Computed properties of KLi2SbSe4 (I-42m)

The starting structure is a calculated one from the Alexandria database (agm004851955).

Method
HSE06: hybrid DFT (VASP), gave the structure
G0W0@r2SCAN: many-body GW (VASP), at the HSE06 geometry
r2SCAN: meta-GGA DFT (VASP), relaxed for itself

Computing times, on virtual CPUs of a shared Intel Xeon server
Method | k-points | One run
HSE06 (VASP) | 3×3×3 | 7.8 min on 2 CPUs
r2SCAN (VASP) | 5×5×5 | 4 min on 1 CPU
mBEEF (VASP) | 5×5×5 | 3.1 min on 1 CPU
HSE12 (VASP) | 3×3×3 | 2.3 min on 4 CPUs
G0W0@r2SCAN (VASP) | 4×4×4 | 14 min on 16 CPUs
One run is the wall time to compute the 8-atom cell from scratch, at fixed geometry with those k-points, plus any analysis of its bands, orbitals and charges, which differs between methods. Semilocal runs correct the energies, forces and stresses of HSE06 (VASP) for a coarse k-mesh, and a single run's time leaves them out.

The G0W0@r2SCAN gap is rough, as its basis and k-mesh aren't fully converged. Spin-orbit coupling is left out of the properties listed below, though the crystal holds Sb. The HSE06 k-mesh is coarse, which can put its gap about 0.05 eV off.

Structure
The crystal is tetragonal (I-42m). Its primitive cell in fractional coordinates:
a, b, c = 6.7, 6.7, 6.7 Å; α, β, γ = 116.73°, 116.73°, 95.76°
Li 0.75 0.25 0.5
Li 0.25 0.75 0.5
K 0 0 0
Se 0.8634 0.8634 0.4052
Se 0.5418 0.1366 0
Se 0.4582 0.4582 0.5948
Se 0.1366 0.5418 0
Sb 0.5 0.5 0

Stability
At 0 K, PBEsol in the program VASP finds no imaginary vibration at the zone centre, though the machine-learned potential PET-OMAD-S finds a vibration that is very soft or unstable.

Properties
Property | Method and value
Band gap (eV) | HSE06 gives 2.38, G0W0@r2SCAN gives 3.03, r2SCAN gives 1.66
Formation energy (eV/atom) | HSE06 gives −0.920, r2SCAN gives −0.966
Volume per atom (Å³) | HSE06 gives 27.74, r2SCAN gives 27.48
Harmonic-mean electron mass (m_e) | r2SCAN gives 0.554
Harmonic-mean hole mass (m_e) | r2SCAN gives 1.75

In HSE06 the gap is direct. mBEEF in the program VASP disagrees on the harmonic-mean hole mass, giving 3.27 m_e. PBEsol in the program VASP disagrees on the harmonic-mean hole mass, giving 1.06 m_e.